Relaxed structures: AuAsO3

One point defect at a time was put into AuAsO3: O vacancy (2-fold site); Au-on-As antisite; F interstitial. The perfect cell has 30 atoms. Its lattice was held, and the atoms relaxed.

AuAsO3 (C2/m), relaxed in PBEsol:
{"group": "C2/m", "cell": {"a": 5.01, "b": 8.437, "c": 6.309, "beta": 105.12}, "sites": [["As", "4h", 0, 0.3404, 0.5], ["Au", "4g", 0, 0.1729, 0], ["O", "4i", 0.0586, 0.5, 0.3248], ["O", "8j", 0.1307, 0.1864, 0.3353]]}

AuAsO3 (C2/m), relaxed in r2SCAN+D3(BJ):
{"group": "C2/m", "cell": {"a": 4.954, "b": 8.373, "c": 6.298, "beta": 104.28}, "sites": [["As", "4h", 0, 0.3397, 0.5], ["Au", "4g", 0, 0.1714, 0], ["O", "4i", 0.0626, 0.5, 0.327], ["O", "8j", 0.1329, 0.1862, 0.3378]]}

A neutral O vacancy (2-fold site) in AuAsO3 (C2/m), 30-atom cell, relaxed in r2SCAN:
29
Lattice="0.8926 -4.2031 6.1261 0.8926 4.2031 6.1261 -7.466 4.2031 -0.0108" pbc="T T T"
O -5.145 4.203 1.798
O -4.861 1.59 2.084
O -2.364 2.623 2.08
As -5.752 2.93 2.984
As -5.752 5.476 2.984
As -3.291 1.349 3.09
O -3.88 0 4.14
O -6.722 1.598 4.059
O -1.712 1.554 4.069
O -4.173 2.665 4.07
O -6.722 6.808 4.059
Au 0.868 -2.748 6.115
Au -1.604 -1.448 6.141
Au -1.604 1.448 6.141
Au 0.868 2.748 6.115
Au -4.082 2.757 6.134
Au -4.082 5.649 6.134
O 0.679 0 8.144
O 1.002 -2.648 8.168
O -1.472 1.58 8.206
O -3.968 2.613 8.21
O 1.002 2.648 8.168
O -1.841 4.203 8.155
As 0.101 -1.351 9.201
As 0.101 1.351 9.201
As -2.399 2.854 9.216
O -0.496 0 10.242
O -3.281 1.538 10.196
O -0.819 2.65 10.195

A neutral O vacancy (2-fold site) in AuAsO3 (C2/m), 30-atom cell, relaxed in PBEsol:
29
Lattice="0.8742 -4.2184 6.0888 0.8742 4.2184 6.0888 -7.5151 4.2184 0.0187" pbc="T T T"
O -5.208 4.218 1.77
O -4.904 1.584 2.081
O -2.401 2.633 2.065
As -5.801 2.94 2.984
As -5.801 5.496 2.984
As -3.318 1.348 3.097
O -6.784 1.548 4.079
O -1.714 1.545 4.068
O -4.183 2.666 4.091
O -6.784 6.889 4.079
O -3.905 0 4.16
Au 0.831 -2.751 6.077
Au -1.633 -1.471 6.115
Au -1.633 1.471 6.115
Au -4.123 2.74 6.122
Au 0.831 2.751 6.077
Au -4.123 5.697 6.122
O 0.962 -2.644 8.098
O 0.626 0 8.069
O 0.962 2.644 8.098
O -1.887 4.218 8.107
O -1.527 1.586 8.154
O -4.03 2.634 8.17
As 0.065 -1.345 9.152
As 0.065 1.345 9.152
As -2.444 2.87 9.185
O -0.569 0 10.192
O -3.309 1.553 10.179
O -0.84 2.673 10.157

A neutral O vacancy (2-fold site) in AuAsO3 (C2/m), 30-atom cell, relaxed in r2SCAN+D3(BJ):
29
Lattice="0.9016 -4.1865 6.1065 0.9016 4.1865 6.1065 -7.4303 4.1865 -0.027" pbc="T T T"
O -5.104 4.186 1.771
O -4.836 1.578 2.069
O -2.35 2.62 2.069
As -5.719 2.926 2.964
As -5.719 5.447 2.964
As -3.272 1.345 3.071
O -6.677 1.594 4.029
O -4.146 2.665 4.046
O -6.677 6.779 4.029
O -3.864 0 4.121
O -1.695 1.541 4.05
Au 0.879 -2.742 6.096
Au -1.584 -1.437 6.116
Au -1.584 1.437 6.116
Au 0.879 2.742 6.096
Au -4.051 2.752 6.105
Au -4.051 5.621 6.105
O 1.012 -2.649 8.144
O 0.705 0 8.112
O 1.012 2.649 8.144
O -1.808 4.186 8.116
O -1.448 1.566 8.175
O -3.935 2.608 8.175
As 0.122 -1.347 9.168
As 0.122 1.347 9.168
As -2.371 2.842 9.178
O -0.473 0 10.212
O -3.244 1.521 10.152
O -0.794 2.645 10.157

A neutral Au-on-As antisite in AuAsO3 (C2/m), 30-atom cell, relaxed in r2SCAN:
30
Lattice="0.8926 -4.2031 6.1261 0.8926 4.2031 6.1261 -7.466 4.2031 -0.0108" pbc="T T T"
O -5.099 4.367 1.989
O -2.347 2.6 2.05
As -3.232 1.324 3.066
Au -5.775 2.843 3.054
O -1.649 1.534 4.042
O -3.822 0.008 4.139
O -6.766 1.413 4.07
O -4.021 2.661 4.091
O -6.452 4.367 4.119
Au 0.87 -2.782 6.115
Au -1.596 -1.476 6.122
Au -1.596 1.415 6.122
Au -4.033 2.716 6.13
Au 0.84 2.716 6.115
Au -4.062 5.624 6.13
O 0.63 0.008 8.106
O 1.037 -2.574 8.161
O -1.544 1.534 8.203
O -3.967 2.715 8.206
O 0.829 2.661 8.154
O -1.752 4.172 8.156
O -3.893 5.616 8.164
As 0.096 -1.343 9.171
As 0.04 1.324 9.179
As -4.883 1.423 9.18
As -2.396 2.86 9.2
O -0.548 -0.031 10.215
O -3.336 1.63 10.21
O -0.845 2.6 10.195
O -5.798 2.715 10.154

A neutral Au-on-As antisite in AuAsO3 (C2/m), 30-atom cell, relaxed in PBEsol:
30
Lattice="0.8742 -4.2184 6.0888 0.8742 4.2184 6.0888 -7.5151 4.2184 0.0187" pbc="T T T"
O -2.385 2.617 2.039
O -5.148 4.378 1.987
As -3.272 1.327 3.068
Au -5.825 2.857 3.06
O -1.663 1.531 4.04
O -6.803 1.414 4.077
O -4.051 2.678 4.102
O -6.503 4.378 4.133
O -3.855 0.005 4.155
Au 0.851 -2.774 6.072
Au -1.631 -1.493 6.095
Au -1.631 1.434 6.095
Au -4.076 2.711 6.117
Au 0.814 2.711 6.073
Au -4.112 5.663 6.118
O 0.593 0.005 8.035
O 0.998 -2.591 8.097
O 0.789 2.678 8.088
O -1.811 4.191 8.102
O -3.974 5.633 8.132
O -1.598 1.531 8.151
O -4.038 2.73 8.169
As 0.061 -1.345 9.118
As 0.011 1.327 9.122
As -4.951 1.418 9.149
As -2.448 2.874 9.161
O -5.865 2.73 10.128
O -0.576 -0.027 10.177
O -3.385 1.628 10.181
O -0.876 2.617 10.151

A neutral Au-on-As antisite in AuAsO3 (C2/m), 30-atom cell, relaxed in r2SCAN+D3(BJ):
30
Lattice="0.9016 -4.1865 6.1065 0.9016 4.1865 6.1065 -7.4303 4.1865 -0.027" pbc="T T T"
O -2.333 2.597 2.038
O -5.063 4.35 1.963
As -3.21 1.319 3.048
Au -5.741 2.831 3.031
O -6.722 1.4 4.041
O -1.631 1.522 4.024
O -3.804 0.008 4.122
O -3.992 2.658 4.068
O -6.42 4.35 4.098
Au 0.88 -2.777 6.096
Au -1.575 -1.465 6.097
Au -1.575 1.404 6.097
Au -4.001 2.709 6.1
Au 0.851 2.709 6.095
Au -4.03 5.595 6.099
O 1.048 -2.571 8.136
O 0.653 0.008 8.073
O 0.841 2.658 8.127
O -1.718 4.156 8.117
O -3.858 5.587 8.127
O -1.519 1.522 8.171
O -3.932 2.712 8.17
As 0.116 -1.337 9.139
As 0.06 1.319 9.147
As -4.84 1.416 9.137
As -2.365 2.849 9.162
O -5.747 2.712 10.105
O -0.531 -0.03 10.184
O -3.297 1.615 10.166
O -0.817 2.597 10.157

A neutral F interstitial in AuAsO3 (C2/m), 30-atom cell, relaxed in r2SCAN:
31
Lattice="0.8926 -4.2031 6.1261 0.8926 4.2031 6.1261 -7.466 4.2031 -0.0108" pbc="T T T"
O -4.857 1.613 2.045
O -2.35 2.619 2.048
O -5.249 4.203 2.085
As -3.298 1.343 3.016
As -5.787 2.861 3.106
As -5.787 5.546 3.106
O -3.962 0 3.976
O -1.72 1.584 4.04
O -6.702 1.56 4.068
O -4.211 2.621 4.058
O -6.702 6.847 4.068
O -6.379 4.203 4.183
Au 0.889 -2.756 6.147
Au -1.517 -1.549 6.104
Au -1.517 1.549 6.104
Au -4.098 2.736 6.117
Au 0.889 2.756 6.147
Au -4.098 5.67 6.117
F -3.114 0 6.223
O 0.676 0 8.14
O -1.789 4.203 8.093
O 1.02 -2.622 8.213
O -1.458 1.584 8.174
O -3.965 2.59 8.171
O 1.02 2.622 8.213
As -2.405 2.86 9.142
As 0.082 -1.347 9.186
As 0.082 1.347 9.186
O -0.502 0 10.233
O -3.318 1.582 10.184
O -0.827 2.619 10.166

A neutral F interstitial in AuAsO3 (C2/m), 30-atom cell, relaxed in PBEsol:
31
Lattice="0.8742 -4.2184 6.0888 0.8742 4.2184 6.0888 -7.5151 4.2184 0.0187" pbc="T T T"
O -4.91 1.607 2.042
O -2.383 2.625 2.032
O -5.307 4.218 2.061
As -3.333 1.344 3.017
As -5.84 2.875 3.106
As -5.84 5.562 3.106
O -3.993 0 4.002
O -1.735 1.59 4.04
O -6.753 1.557 4.081
O -4.246 2.643 4.062
O -6.753 6.88 4.081
O -6.427 4.218 4.197
Au 0.867 -2.756 6.106
Au -1.559 -1.59 6.077
Au -1.559 1.59 6.077
Au -4.158 2.742 6.099
Au 0.867 2.756 6.106
Au -4.158 5.695 6.099
F -3.083 0 6.236
O -1.843 4.218 8.046
O 0.983 -2.637 8.148
O 0.635 0 8.069
O -1.509 1.593 8.121
O -4.036 2.612 8.131
O 0.983 2.637 8.148
As 0.045 -1.347 9.132
As 0.045 1.347 9.132
As -2.459 2.874 9.106
O -0.86 2.629 10.129
O -0.542 0 10.192
O -3.372 1.576 10.151

A neutral F interstitial in AuAsO3 (C2/m), 30-atom cell, relaxed in r2SCAN+D3(BJ):
31
Lattice="0.9016 -4.1865 6.1065 0.9016 4.1865 6.1065 -7.4303 4.1865 -0.027" pbc="T T T"
O -4.83 1.602 2.027
O -2.335 2.618 2.037
O -5.21 4.186 2.068
As -3.275 1.338 2.996
As -5.753 2.849 3.086
As -5.753 5.524 3.086
O -3.948 0 3.95
O -6.66 1.545 4.04
O -1.702 1.568 4.02
O -4.179 2.617 4.034
O -6.66 6.827 4.04
O -6.349 4.186 4.164
Au 0.901 -2.752 6.13
Au -1.493 -1.529 6.079
Au -1.493 1.529 6.079
Au -4.061 2.731 6.086
Au 0.901 2.752 6.13
Au -4.061 5.642 6.086
F -3.113 0 6.18
O 0.7 0 8.111
O -1.433 1.569 8.143
O -3.929 2.584 8.133
O -1.753 4.186 8.052
O 1.033 -2.619 8.189
O 1.033 2.619 8.189
As -2.374 2.848 9.102
As 0.102 -1.342 9.155
As 0.102 1.342 9.155
O -3.277 1.57 10.141
O -0.801 2.618 10.127
O -0.486 0 10.203
